Hf5ZrC3O2 (P1)

Hf5ZrC3O2 was built from Zr6C3O2 (C2/m) by replacing 83.3% of the Zr by Hf in an ordered pattern.

The geometry is from r2SCAN (500 eV cutoff). Values from the hybrid HSE06 and the machine-learned potential MACE-MPA-0 follow a separate relaxation.

Computing times, on virtual CPUs of a shared Intel Xeon server
Method | k-points | One run
r2SCAN | 7×7×6 | 4 min on 6 CPUs
HSE06 | 7×7×6 | 4.1 min on 16 CPUs
MACE-MPA-0 | n/a | 1 s on 1 CPU
One run is the wall time to compute the 11-atom cell from scratch, at fixed geometry with those k-points, plus any analysis of its bands, orbitals and charges, which differs between methods.

The formation energy's elemental references include diamond-cubic C. HSE06 tends to make a metal's bands too wide and its moments too large, so a GGA is often nearer to measurement. The density of states is a broadened average over interpolated bands, and can be 20% or more from the value at the Fermi level itself.

Property | Method and value
Formation energy (eV/atom) | r2SCAN gives −1.677, HSE06 gives −1.591, MACE-MPA-0 gives −1.577
Volume per atom (Å³) | r2SCAN gives 13.28, HSE06 gives 13.25, MACE-MPA-0 gives 13.31
Bulk modulus (GPa) | r2SCAN gives 206, MACE-MPA-0 gives 202
Density of states within 0.4 eV of E_F (states/eV per atom) | r2SCAN gives 0.27, HSE06 gives 0.23
Shear modulus (GPa) | r2SCAN gives 125, MACE-MPA-0 gives 105
Debye temperature from elasticity (K) | r2SCAN gives 451, MACE-MPA-0 gives 416

It has no band gap in r2SCAN, and the states at the Fermi level are mainly Hf d. It has none in HSE06 either.

At 0 K, MACE-MPA-0 finds no imaginary vibration at the zone centre.

The crystal is triclinic (P1). Its primitive cell in POSCAR format:
Hf5ZrC3O2
1.0
2.8328 -4.8914 0.0044
2.8207 4.8844 -0.0114
-1.8886 -0.0063 5.288
C O Hf Zr
3 2 5 1
Direct
0.9962 0.9993 0.9974
0.6695 0.3348 0.9982
0.3315 0.6642 0.9962
0.8428 0.1674 0.5028
0.1593 0.8311 0.503
0.2512 0.2502 0.7672
0.7474 0.7494 0.2321
0.075 0.4143 0.2374
0.9263 0.5873 0.7622
0.5859 0.9243 0.7608
0.4147 0.0777 0.2426